Monoclinic Ba3SrLi3AgAs4 from first principles

Ba3SrLi3AgAs4 was modelled from BaAgP (P63/mmc) by replacing 75% of the Ag by Li in an ordered pattern, then replacing P by As, then replacing 25% of the Ba by Sr in an ordered pattern.

How was it computed?
The geometry is from PBEsol (our DFT code, 420 eV cutoff) under symmetry constraints. Single-point runs followed with the hybrid HSE06 (VASP) and the hybrid RS-DDH+SOC (our DFT code).

Computing times, on virtual CPUs of a shared AMD EPYC server
Method | k-points | One run
PBEsol (our DFT code) | 6×6×6 | 3.2 min on 1 CPU
r2SCAN (our DFT code) | 6×6×6 | 2.7 min on 1 CPU
MS1 (VASP) | 6×6×6 | not given
HSE06 (VASP) | 3×3×3 | not given
RS-DDH+SOC (our DFT code) | 3×3×3 | 3.3 min on 6 CPUs
One run is the wall time to compute the 12-atom cell from scratch, at fixed geometry with those k-points, plus any analysis of its bands, orbitals and charges, which differs between methods. One run of RS-DDH+SOC (our DFT code) leaves out the run for its permittivity.

RS-DDH is a range-separated dielectric-dependent hybrid on PBE, with a quarter of exact exchange within the Thomas-Fermi range and a share 1/ε∞ beyond it. By the cell's electronic permittivity in r2SCAN, 1/ε∞ is 11.6%.

What does the calculation predict?
Band gap (eV): PBEsol gives 0.66, HSE06 gives 1.33, RS-DDH+SOC gives 1.23
Formation energy (eV/atom): PBEsol gives −0.957
Volume per atom (Å³): PBEsol gives 25.62
Bulk modulus (GPa): PBEsol gives 43

In PBEsol the gap is indirect; the valence edge is mainly As p.

What is known of its stability?
At 0 K, PBEsol finds no imaginary vibration at the zone centre. Its PBEsol energy of mixing from Ba4Li3AgAs4 and Sr4Li3AgAs4 in the Imm2 structure is +4 meV/atom.

Where are the atoms?
The crystal is monoclinic (Cm). Its primitive cell in extended XYZ format, in Å:
12
Lattice="-4.5523 0 0 0 7.8942 0.0062 -2.2761 -3.954 -8.5595" pbc="T T T"
As -2.276 6.555 -2.06
As -4.552 2.646 -2.097
As -4.552 -2.662 -6.447
As -2.276 1.339 -6.485
Li -2.276 -1.337 -6.465
Li -4.552 2.639 -6.554
Li -4.552 5.297 -2.036
Ag -2.276 1.289 -2.062
Sr -4.552 0.029 -0.018
Ba -4.552 -0.034 -8.535
Ba -2.276 3.905 -4.305
Ba -4.552 0.028 -4.259